Relaxed structures: InSbSe3

One point defect at a time was put into a sheet of InSbSe3: Sb-on-Se antisite (next to 3 In and 3 Sb); Se vacancy (next to 3 Sb); In vacancy. The perfect cell has 35 atoms. Its lattice was held, and the atoms relaxed.

A neutral Sb-on-Se antisite (next to 3 In and 3 Sb) in a sheet of InSbSe3, 35-atom cell, relaxed in r2SCAN:
35
Lattice="8.0375 6.9607 0 -10.0469 3.4803 0 0 0 19.6722" pbc="T T F"
Se -1.996 1.074 6.425
Se -8.118 4.672 6.425
Se -1.942 8.175 6.425
Se -0.162 4.513 6.501
Se 4.21 4.564 6.501
Se 1.98 8.325 6.501
Se -4.019 4.64 6.598
Sb -0.04 2.245 7.914
Sb 6.113 5.803 7.914
Sb -0.045 9.353 7.914
Sb -4.135 2.336 8.1
Sb -1.965 5.692 8.1
Sb -5.956 5.893 8.1
Sb 2.009 5.801 8.275
Se -5.965 3.39 9.925
Se -1.963 3.581 9.925
Se 1.942 3.59 9.881
Se 3.957 6.848 9.881
Se -4.129 6.951 9.925
Se 0.129 6.964 9.881
Sb 0 0 10.2
In -4.019 4.64 11.633
In 4.012 4.629 11.758
In -0.006 4.652 11.758
In 2.022 8.121 11.758
In -1.893 1.115 12.107
In -8.134 4.562 12.107
In -2.028 8.244 12.107
Se -3.994 2.346 13.041
Se -6.018 5.766 13.041
Se -2.044 5.809 13.041
Se 2.009 5.801 13.067
Se 0.016 2.482 13.352
Se 5.88 5.733 13.352
Se 0.132 9.186 13.352

A neutral Sb-on-Se antisite (next to 3 In and 3 Sb) in a sheet of InSbSe3, 35-atom cell, relaxed in PBEsol:
35
Lattice="7.9715 6.9036 0 -9.9644 3.4518 0 0 0 19.6722" pbc="T T F"
Se -1.976 1.133 6.517
Se -7.996 4.596 6.517
Se -0.051 4.605 6.546
Se 4.009 4.557 6.546
Se -1.986 8.078 6.517
Se 2.021 8.097 6.546
Se -3.986 4.602 6.573
Sb 0.001 2.278 8.045
Sb 5.998 5.765 8.045
Sb -0.021 9.216 8.045
Sb -4.019 2.301 8.114
Sb -1.976 5.724 8.114
Sb -5.962 5.782 8.114
Sb 1.993 5.753 8.185
Se -5.962 3.403 9.924
Se -1.959 3.49 9.924
Se 1.963 3.494 9.914
Se -4.036 6.914 9.924
Se 0.052 6.908 9.914
Se 3.964 6.856 9.914
Sb 0 0 10.095
In -3.986 4.602 11.645
In 0.005 4.595 11.734
In 3.99 4.611 11.734
In 1.984 8.054 11.734
In -1.927 1.127 11.978
In -8.025 4.557 11.978
In -2.005 8.123 11.978
Se -3.99 2.327 13.04
Se -5.954 5.744 13.04
Se -2.013 5.736 13.04
Se 1.993 5.753 13.056
Se 0.011 2.415 13.267
Se 5.875 5.706 13.267
Se 0.093 9.138 13.267

A neutral Se vacancy (next to 3 Sb) in a sheet of InSbSe3, 35-atom cell, relaxed in r2SCAN:
34
Lattice="8.0375 6.9607 0 -10.0469 3.4803 0 0 0 19.6722" pbc="T T F"
Se -1.992 1.064 6.538
Se -3.905 4.54 6.527
Se 3.927 4.674 6.538
Se 0.03 4.789 6.527
Se -2.153 8.072 6.527
Se 2.084 8.184 6.538
Sb -3.931 2.293 7.966
Sb 5.96 5.738 7.966
Sb -2.009 5.801 7.994
Sb 1.989 5.891 7.966
Sb 0.211 2.196 8.155
Sb -6.241 5.68 8.155
Sb 0.002 9.526 8.155
Se 0.08 0.083 9.887
Se 2.042 3.369 9.887
Se -6.14 3.508 9.887
Se -1.92 3.471 10.04
Se -4.072 6.888 10.04
Se -0.037 7.043 10.04
Se 4.019 6.961 10.117
In -2.115 1.235 11.836
In -8.038 4.64 11.809
In 4.136 4.694 11.836
In 1.998 7.992 11.836
In -3.953 4.721 11.857
In -0.103 4.657 11.857
In -1.973 8.023 11.857
Se -0.009 2.3 13.1
Se -4.117 2.386 13.128
Se 2.001 5.683 13.128
Se -6.041 5.819 13.1
Se 6.134 5.852 13.128
Se 0.022 9.283 13.1
Se -2.009 5.801 13.295

A neutral Se vacancy (next to 3 Sb) in a sheet of InSbSe3, 35-atom cell, relaxed in PBEsol:
34
Lattice="7.9715 6.9036 0 -9.9644 3.4518 0 0 0 19.6722" pbc="T T F"
Se -1.956 1.145 6.605
Se -3.99 4.594 6.613
Se 0.009 4.603 6.613
Se 3.963 4.573 6.605
Se -1.998 8.062 6.613
Se 1.979 8.089 6.605
Sb 0.12 2.225 8.124
Sb -3.975 2.303 8.096
Sb -6.104 5.687 8.124
Sb 5.975 5.743 8.096
Sb -1.993 5.753 8.118
Sb 1.986 5.761 8.096
Sb 0.006 9.347 8.124
Se -1.944 3.426 9.949
Se -4.032 6.874 9.949
Se -0.002 6.958 9.949
Se 0.014 0.019 9.958
Se 2.002 3.43 9.958
Se -6.002 3.455 9.958
Se 3.986 6.904 10.019
In -2.023 1.156 11.804
In -7.972 4.602 11.769
In -3.949 4.604 11.757
In -0.02 4.633 11.757
In 4.006 4.626 11.804
In -2.01 8.021 11.757
In 2.003 8.025 11.804
Se -4.002 2.323 13.118
Se -0.001 2.317 13.07
Se -5.964 5.746 13.07
Se 1.982 5.728 13.118
Se -1.993 5.753 13.124
Se 6.006 5.756 13.118
Se -0.013 9.196 13.07

A neutral In vacancy in a sheet of InSbSe3, 35-atom cell, relaxed in r2SCAN:
34
Lattice="8.0375 6.9607 0 -10.0469 3.4803 0 0 0 19.6722" pbc="T T F"
Se -1.861 1.218 6.509
Se -4.044 4.549 6.54
Se 3.995 4.483 6.509
Se 0.092 4.664 6.54
Se -2.076 8.189 6.54
Se 1.885 8.22 6.509
Se -8.038 4.64 6.745
Sb -4.166 2.379 8.105
Sb 2.032 5.644 8.105
Sb -2.009 5.801 8.113
Sb 6.153 5.899 8.105
Sb -0.058 2.315 8.153
Sb -6.004 5.854 8.153
Sb 0.034 9.233 8.153
Se -6.001 3.357 9.816
Se 2.103 3.566 9.816
Se 7.917 6.999 9.816
Se -2.299 3.569 9.95
Se 0.068 6.666 9.95
Se -3.797 7.167 9.95
Se 4.019 6.961 10.107
In -2.063 1.184 11.917
In 4.066 4.675 11.917
In 2.016 8.062 11.917
In -3.973 4.623 11.993
In -0.008 4.689 11.993
In -2.047 8.09 11.993
Se 0.16 2.236 12.664
Se -6.181 5.704 12.664
Se -0.007 9.461 12.664
Se -4.057 2.307 13.247
Se 2.04 5.774 13.247
Se 6.036 5.84 13.247
Se -2.009 5.801 13.294

A neutral In vacancy in a sheet of InSbSe3, 35-atom cell, relaxed in PBEsol:
34
Lattice="7.9715 6.9036 0 -9.9644 3.4518 0 0 0 19.6722" pbc="T T F"
Se -1.923 1.176 6.582
Se 3.973 4.529 6.582
Se -4.005 4.595 6.584
Se 0.016 4.59 6.584
Se -1.99 8.074 6.584
Se 1.936 8.102 6.582
Se -7.972 4.602 6.746
Sb -1.993 5.753 8.125
Sb -4.101 2.347 8.154
Sb -0.047 2.305 8.204
Sb 2.011 5.63 8.154
Sb -5.952 5.792 8.204
Sb 6.076 5.83 8.154
Sb 0.02 9.162 8.204
Se -5.971 3.423 9.879
Se 2.015 3.473 9.879
Se 7.943 6.912 9.879
Se -2.116 3.499 9.974
Se 0.021 6.773 9.974
Se 3.986 6.904 10.024
Se -3.883 6.986 9.974
In -2.014 1.172 11.862
In -3.979 4.637 11.88
In -0.033 4.591 11.88
In 4.015 4.609 11.862
In -1.967 8.031 11.88
In 1.984 8.025 11.862
Se 0.234 2.156 12.665
Se -6.221 5.623 12.665
Se 0.009 9.48 12.665
Se -4.003 2.314 13.158
Se 1.991 5.732 13.158
Se -1.993 5.753 13.213
Se 5.998 5.762 13.158
